Orthorhombic Y2BiSbO8 from first principles

The starting structure is a calculated one from the Alexandria database (agm004899937).

We optimised the atoms and lattice with plane-wave HSE06 in our DFT code, keeping the symmetry. For comparison we relaxed it with r2SCAN (our DFT code), the machine-learned potential SevenNet-0 and r2SCAN+rVV10 (our DFT code).

Computing times, on virtual CPUs of a shared AMD EPYC server
Method | k-points | One run
HSE06 (our DFT code) | 5×5×4 | 67 s on 2 CPUs
r2SCAN (our DFT code) | 5×5×4 | 34 s on 1 CPU
r2SCAN+rVV10 (our DFT code) | 5×5×4 | 18 s on 1 CPU
mTASK (VASP) | 5×5×4 | not given
SevenNet-0 | n/a | under 1 s on 1 CPU
One run is the wall time to compute the 12-atom cell from scratch, at fixed geometry with those k-points, plus any analysis of its bands, orbitals and charges, which differs between methods.

Spin-orbit coupling is left out of the properties listed below, though the crystal holds Bi and Sb.

Orthorhombic, Cmmm (No. 65), with a = 6.890 Å, b = 7.214 Å, c = 6.617 Å
O 4g (0.207, 0, 0), 4h (0.218, 0, 1/2), 8n (0, 0.319, 0.262)
Y 4k (0, 0, 0.255)
Sb 2c (0, 1/2, 1/2)
Bi 2b (0, 1/2, 0)

Y has 6 O at 2.21 to 2.30 Å; Bi has 6 O at 2.02 to 2.17 Å; Sb has 6 O at 1.94 to 2.05 Å.

Property | Method and value
Band gap (eV) | HSE06 gives 2.11, r2SCAN gives 0.91, r2SCAN+rVV10 gives 0.94
Formation energy (eV/atom) | HSE06 gives −2.182, r2SCAN gives −2.345, SevenNet-0 gives −2.170, r2SCAN+rVV10 gives −2.405
Volume per atom (Å³) | HSE06 gives 13.70, r2SCAN gives 13.84, SevenNet-0 gives 14.38, r2SCAN+rVV10 gives 13.73
Bulk modulus (GPa) | SevenNet-0 gives 135
Harmonic-mean electron mass (m_e) | r2SCAN gives 0.326, r2SCAN+rVV10 gives 0.323
Harmonic-mean hole mass (m_e) | r2SCAN gives 2.05, r2SCAN+rVV10 gives 2.01
Shear modulus (GPa) | SevenNet-0 gives 59
Debye temperature from elasticity (K) | SevenNet-0 gives 425

In HSE06 the gap is direct. Local-orbital LDA in the program SIESTA disagrees on the band gap, giving 0.27 eV.

At 0 K, PBEsol in our DFT code finds no imaginary vibration at the zone centre.